Relaxed structures: ZrCuGa

In ZrCuGa, one Zr atom in 12 (site 1 of 2) was replaced by Sc or Hf. All runs used one cell of 36 atoms, in which the atoms and the lattice relaxed.

ZrCuGa (P-6m2), relaxed in BEEF-vdW (VASP):
{"group": "P-6m2", "cell": {"a": 4.272, "c": 6.419}, "sites": [["Cu", "2h", "1/3", "2/3", 0.2326], ["Ga", "2i", "2/3", "1/3", 0.2588], ["Zr", "1a", 0, 0, 0], ["Zr", "1b", 0, 0, 0.5]]}

ZrCuGa (P-6m2), relaxed in r2SCAN+SOC (our DFT code):
{"group": "P-6m2", "cell": {"a": 4.163, "c": 6.598}, "sites": [["Cu", "2h", "1/3", "2/3", 0.2063], ["Ga", "2i", "2/3", "1/3", 0.2707], ["Zr", "1a", 0, 0, 0], ["Zr", "1b", 0, 0, 0.5]]}

ZrCuGa (P-6m2), relaxed in HSE06 (our DFT code):
{"group": "P-6m2", "cell": {"a": 4.19, "c": 6.572}, "sites": [["Cu", "2h", "1/3", "2/3", 0.2081], ["Ga", "2i", "2/3", "1/3", 0.2713], ["Zr", "1a", 0, 0, 0], ["Zr", "1b", 0, 0, 0.5]]}

Sc substituting for Zr (site 1 of 2) in ZrCuGa (P-6m2), 1 in 12, relaxed in r2SCAN (our DFT code):
{"group": "P-62m", "cell": {"a": 7.197, "c": 13.249}, "sites": [["Cu", "6i", 0, 0.333, 0.3976], ["Cu", "6i", 0, 0.3331, 0.1034], ["Ga", "6i", 0, 0.6665, 0.3642], ["Ga", "6i", 0, 0.6666, 0.1358], ["Sc", "1a", 0, 0, 0], ["Zr", "1b", 0, 0, 0.5], ["Zr", "2c", "1/3", "2/3", 0], ["Zr", "2d", "1/3", "2/3", 0.5], ["Zr", "2e", 0, 0, 0.2492], ["Zr", "4h", "1/3", "2/3", 0.2498]]}

Sc substituting for Zr (site 1 of 2) in ZrCuGa (P-6m2), 1 in 12, relaxed in PBEsol (our DFT code):
{"group": "P-62m", "cell": {"a": 7.172, "c": 13.044}, "sites": [["Cu", "6i", 0, 0.3329, 0.1048], ["Cu", "6i", 0, 0.333, 0.3959], ["Ga", "6i", 0, 0.6664, 0.3655], ["Ga", "6i", 0, 0.6665, 0.1346], ["Sc", "1a", 0, 0, 0], ["Zr", "1b", 0, 0, 0.5], ["Zr", "2c", "1/3", "2/3", 0], ["Zr", "2d", "1/3", "2/3", 0.5], ["Zr", "2e", 0, 0, 0.2493], ["Zr", "4h", "1/3", "2/3", 0.2498]]}

Sc substituting for Zr (site 1 of 2) in ZrCuGa (P-6m2), 1 in 12, relaxed in BEEF-vdW (VASP):
{"group": "P-62m", "cell": {"a": 7.407, "c": 12.809}, "sites": [["Cu", "6i", 0, 0.3319, 0.1179], ["Cu", "6i", 0, 0.3333, 0.3837], ["Ga", "6i", 0, 0.666, 0.1303], ["Ga", "6i", 0, 0.6662, 0.3704], ["Sc", "1a", 0, 0, 0], ["Zr", "1b", 0, 0, 0.5], ["Zr", "2c", "1/3", "2/3", 0], ["Zr", "2d", "1/3", "2/3", 0.5], ["Zr", "2e", 0, 0, 0.2501], ["Zr", "4h", "1/3", "2/3", 0.2496]]}

Sc substituting for Zr (site 1 of 2) in ZrCuGa (P-6m2), 1 in 12, relaxed in r2SCAN+SOC (our DFT code):
{"group": "P-62m", "cell": {"a": 7.198, "c": 13.241}, "sites": [["Cu", "6i", 0, 0.333, 0.3974], ["Cu", "6i", 0, 0.333, 0.1035], ["Ga", "6i", 0, 0.6665, 0.3643], ["Ga", "6i", 0, 0.6666, 0.1358], ["Sc", "1a", 0, 0, 0], ["Zr", "1b", 0, 0, 0.5], ["Zr", "2c", "1/3", "2/3", 0], ["Zr", "2d", "1/3", "2/3", 0.5], ["Zr", "2e", 0, 0, 0.2492], ["Zr", "4h", "1/3", "2/3", 0.2499]]}

Sc substituting for Zr (site 1 of 2) in ZrCuGa (P-6m2), 1 in 12, relaxed in HSE06 (our DFT code):
{"group": "P-62m", "cell": {"a": 7.245, "c": 13.196}, "sites": [["Cu", "6i", 0, 0.6671, 0.3964], ["Cu", "6i", 0, 0.6671, 0.1045], ["Ga", "6i", 0, 0.3336, 0.3643], ["Ga", "6i", 0, 0.3341, 0.1367], ["Sc", "1a", 0, 0, 0], ["Zr", "1b", 0, 0, 0.5], ["Zr", "2c", "1/3", "2/3", 0], ["Zr", "2d", "1/3", "2/3", 0.5], ["Zr", "2e", 0, 0, 0.2493], ["Zr", "4h", "1/3", "2/3", 0.2501]]}

Hf substituting for Zr (site 1 of 2) in ZrCuGa (P-6m2), 1 in 12, relaxed in r2SCAN (our DFT code):
{"group": "P-62m", "cell": {"a": 7.205, "c": 13.187}, "sites": [["Cu", "6i", 0, 0.3318, 0.1023], ["Cu", "6i", 0, 0.3333, 0.3968], ["Ga", "6i", 0, 0.6662, 0.1349], ["Ga", "6i", 0, 0.6668, 0.3645], ["Hf", "1a", 0, 0, 0], ["Zr", "1b", 0, 0, 0.5], ["Zr", "2c", "1/3", "2/3", 0], ["Zr", "2d", "1/3", "2/3", 0.5], ["Zr", "2e", 0, 0, 0.2493], ["Zr", "4h", "1/3", "2/3", 0.2498]]}

Hf substituting for Zr (site 1 of 2) in ZrCuGa (P-6m2), 1 in 12, relaxed in PBEsol (our DFT code):
{"group": "P-62m", "cell": {"a": 7.172, "c": 13.027}, "sites": [["Cu", "6i", 0, 0.332, 0.1033], ["Cu", "6i", 0, 0.3333, 0.3959], ["Ga", "6i", 0, 0.6661, 0.1342], ["Ga", "6i", 0, 0.6668, 0.3654], ["Hf", "1a", 0, 0, 0], ["Zr", "1b", 0, 0, 0.5], ["Zr", "2c", "1/3", "2/3", 0], ["Zr", "2d", "1/3", "2/3", 0.5], ["Zr", "2e", 0, 0, 0.2494], ["Zr", "4h", "1/3", "2/3", 0.2499]]}

Hf substituting for Zr (site 1 of 2) in ZrCuGa (P-6m2), 1 in 12, relaxed in BEEF-vdW (VASP):
{"group": "P-62m", "cell": {"a": 7.394, "c": 12.833}, "sites": [["Cu", "6i", 0, 0.3318, 0.1142], ["Cu", "6i", 0, 0.3333, 0.3842], ["Ga", "6i", 0, 0.6661, 0.1293], ["Ga", "6i", 0, 0.6668, 0.3702], ["Hf", "1a", 0, 0, 0], ["Zr", "1b", 0, 0, 0.5], ["Zr", "2c", "1/3", "2/3", 0], ["Zr", "2d", "1/3", "2/3", 0.5], ["Zr", "2e", 0, 0, 0.2493], ["Zr", "4h", "1/3", "2/3", 0.2498]]}

Hf substituting for Zr (site 1 of 2) in ZrCuGa (P-6m2), 1 in 12, relaxed in r2SCAN+SOC (our DFT code):
{"group": "P-62m", "cell": {"a": 7.205, "c": 13.186}, "sites": [["Cu", "6i", 0, 0.6667, 0.3967], ["Cu", "6i", 0, 0.6683, 0.1023], ["Ga", "6i", 0, 0.3332, 0.3645], ["Ga", "6i", 0, 0.3339, 0.1349], ["Hf", "1a", 0, 0, 0], ["Zr", "1b", 0, 0, 0.5], ["Zr", "2c", "1/3", "2/3", 0], ["Zr", "2d", "1/3", "2/3", 0.5], ["Zr", "2e", 0, 0, 0.2493], ["Zr", "4h", "1/3", "2/3", 0.2498]]}

Hf substituting for Zr (site 1 of 2) in ZrCuGa (P-6m2), 1 in 12, relaxed in HSE06 (our DFT code):
{"group": "P-62m", "cell": {"a": 7.252, "c": 13.143}, "sites": [["Cu", "6i", 0, 0.3322, 0.1034], ["Cu", "6i", 0, 0.3333, 0.3959], ["Ga", "6i", 0, 0.6661, 0.1355], ["Ga", "6i", 0, 0.6667, 0.3644], ["Hf", "1a", 0, 0, 0], ["Zr", "1b", 0, 0, 0.5], ["Zr", "2c", "1/3", "2/3", 0], ["Zr", "2d", "1/3", "2/3", 0.5], ["Zr", "2e", 0, 0, 0.2496], ["Zr", "4h", "1/3", "2/3", 0.2499]]}
